Trigonal RbIBr6 from first principles

RbIBr6 was derived from RbICl6 (C2/m) by replacing Cl by Br.

We optimised the atoms and lattice with plane-wave r2SCAN in VASP, keeping the symmetry. For comparison we relaxed it with PBEsol (VASP) and the machine-learned potential PET-MAD-S 1.6.

Computing times, on virtual CPUs of a shared Intel Xeon server
Method | k-points | One run
r2SCAN (VASP) | 5×5×5 | 4.8 min on 2 CPUs
PBEsol (VASP) | 5×5×5 | 3.8 min on 1 CPU
LAK (VASP) | 5×5×5 | 2.8 min on 2 CPUs
PET-MAD-S 1.6 | n/a | under 1 s on 1 CPU
One run is the wall time to compute the 8-atom cell from scratch, at fixed geometry with those k-points, plus any analysis of its bands, orbitals and charges, which differs between methods.

A machine-learned potential finds that this structure, once disturbed, distorts and gains at least 19 meV per atom. Spin-orbit coupling is left out of the properties listed below, though the crystal holds I. The formation energy's elemental references include the Br2 molecule and the I2 molecule. Optical values are for the mean permittivity over polarisations, from direct transitions, broadened by 0.1 eV or more, and lack excitons, local fields and phonons. They have a k-mesh of their own (8×8×8), which can leave them a few per cent off. The onset of absorption is not the band gap. In tests on known crystals, it was typically 23% too low in PBEsol and 8% too low in r2SCAN.

Band gap (eV): r2SCAN gives 1.00, PBEsol gives 0.52
Formation energy (eV/atom): r2SCAN gives −0.671, PBEsol gives −0.669, PET-MAD-S 1.6 gives −0.676
Volume per atom (Å³): r2SCAN gives 38.83, PBEsol gives 36.60, PET-MAD-S 1.6 gives 39.19
Onset of strong absorption (10 per μm), in eV: r2SCAN gives 1.11, PBEsol gives 0.69
Reflectance at 589 nm (%): r2SCAN gives 48.0, PBEsol gives 63.6
Refractive index at 589 nm: r2SCAN gives 2.00, PBEsol gives 1.10

In r2SCAN the gap is direct; the valence edge is mainly I p and Br p; the conduction edge is mainly Br p. LAK in the program VASP disagrees on the band gap, giving 1.31 eV.

At 0 K, PBEsol finds it unstable, with imaginary vibration at the zone centre (down to 40i cm⁻¹).

data_RbIBr6
_symmetry_space_group_name_H-M 'R-3m'
_symmetry_Int_Tables_number 166
_cell_length_a 10.807
_cell_length_b 10.807
_cell_length_c 9.214
_cell_angle_alpha 90
_cell_angle_beta 90
_cell_angle_gamma 120
loop_
_atom_site_label
_atom_site_fract_x
_atom_site_fract_y
_atom_site_fract_z
Br1 0.251 0.1255 0.2697
Rb1 0 0 0
I1 0 0 0.5

I has 6 Br at 3.17 Å.